Relaxed structures: KNaTa2S6

Hydrostatic pressure was applied to KNaTa2S6. The atoms and the lattice relaxed at each pressure.

KNaTa2S6 (P4/mmm), at 2 GPa, relaxed in PBEsol:
{"group": "P4/mmm", "cell": {"a": 4.762, "c": 9.52}, "sites": [["K", "1d", 0.5, 0.5, 0.5], ["Na", "1c", 0.5, 0.5, 0], ["S", "1a", 0, 0, 0], ["S", "1b", 0, 0, 0.5], ["S", "4i", 0, 0.5, 0.2471], ["Ta", "2g", 0, 0, 0.2492]]}

KNaTa2S6 (P4/mmm), at 4 GPa, relaxed in PBEsol:
{"group": "P4/mmm", "cell": {"a": 4.731, "c": 9.458}, "sites": [["K", "1d", 0.5, 0.5, 0.5], ["Na", "1c", 0.5, 0.5, 0], ["S", "1a", 0, 0, 0], ["S", "1b", 0, 0, 0.5], ["S", "4i", 0, 0.5, 0.247], ["Ta", "2g", 0, 0, 0.2492]]}

KNaTa2S6 (P4/mmm), at 8 GPa, relaxed in PBEsol:
{"group": "P4/mmm", "cell": {"a": 4.676, "c": 9.348}, "sites": [["K", "1d", 0.5, 0.5, 0.5], ["Na", "1c", 0.5, 0.5, 0], ["S", "1a", 0, 0, 0], ["S", "1b", 0, 0, 0.5], ["S", "4i", 0, 0.5, 0.2468], ["Ta", "2g", 0, 0, 0.2493]]}
